BaScLiTe3 (P21/m)

This crystal was modelled from BaYCuSe3 (P21/m) by replacing Cu by Li, then replacing Se by Te, then replacing Y by Sc.

Method
The geometry is from HSE06 (VASP, 520 eV cutoff) under symmetry constraints. Values from r2SCAN (VASP) and the machine-learned potential PET-MAD-S 1.6+D3(BJ) follow a separate relaxation.

Computing times, on virtual CPUs of a shared Intel Xeon server
Method | k-points | One run
HSE06 (VASP) | 2×4×2 | not given
r2SCAN (VASP) | 3×5×3 | not given
LAK (VASP) | 3×5×3 | not given
TASK (GPAW) | 3×5×3 | 11 min on 4 CPUs
r2SCAN0 (VASP) | 2×3×2 | not given
PET-MAD-S 1.6+D3(BJ) | n/a | under 1 s on 1 CPU
One run is the wall time to compute the 12-atom cell from scratch, at fixed geometry with those k-points, plus any analysis of its bands, orbitals and charges, which differs between methods. Semilocal runs correct the energies, forces and stresses of HSE06 (VASP) for a coarse k-mesh, and a single run's time leaves them out.

Spin-orbit coupling is left out of the properties listed below, though the crystal holds Te. The HSE06 k-mesh is coarse, which can put its gap about 0.05 eV off.

Structure
data_BaScLiTe3
_symmetry_space_group_name_H-M 'P21/m'
_symmetry_Int_Tables_number 11
_cell_length_a 9.052
_cell_length_b 4.414
_cell_length_c 9.869
_cell_angle_alpha 90
_cell_angle_beta 106.65
_cell_angle_gamma 90
loop_
_atom_site_label
_atom_site_fract_x
_atom_site_fract_y
_atom_site_fract_z
Li1 0.0859 0.75 0.5929
Te1 0.8863 0.25 0.1272
Te2 0.4553 0.25 0.154
Te3 0.2326 0.25 0.5355
Sc1 0.3245 0.25 0.8451
Ba1 0.2056 0.75 0.2519

Properties
Property | HSE06 | r2SCAN | PET-MAD-S 1.6+D3(BJ)
Band gap (eV) | 1.30 | 0.93 | n/a
Formation energy (eV/atom) | −1.587 | −1.616 | −1.644
Volume per atom (Å³) | 31.48 | 31.84 | 31.06
Bulk modulus (GPa) | n/a | n/a | 36

In HSE06 the gap is direct; the valence edge is mainly Te p; the conduction edge is mainly Sc d. r2SCAN0 typically makes a semiconductor's gap 0.7 eV too wide. The hybrid r2SCAN0 in the program VASP disagrees on the band gap, giving 2.17 eV. PBEsol in the program GPAW disagrees on the band gap, giving 0.45 eV.

Stability
At 0 K, PET-MAD-S 1.6+D3(BJ) finds no imaginary vibration in a supercell of 24 atoms.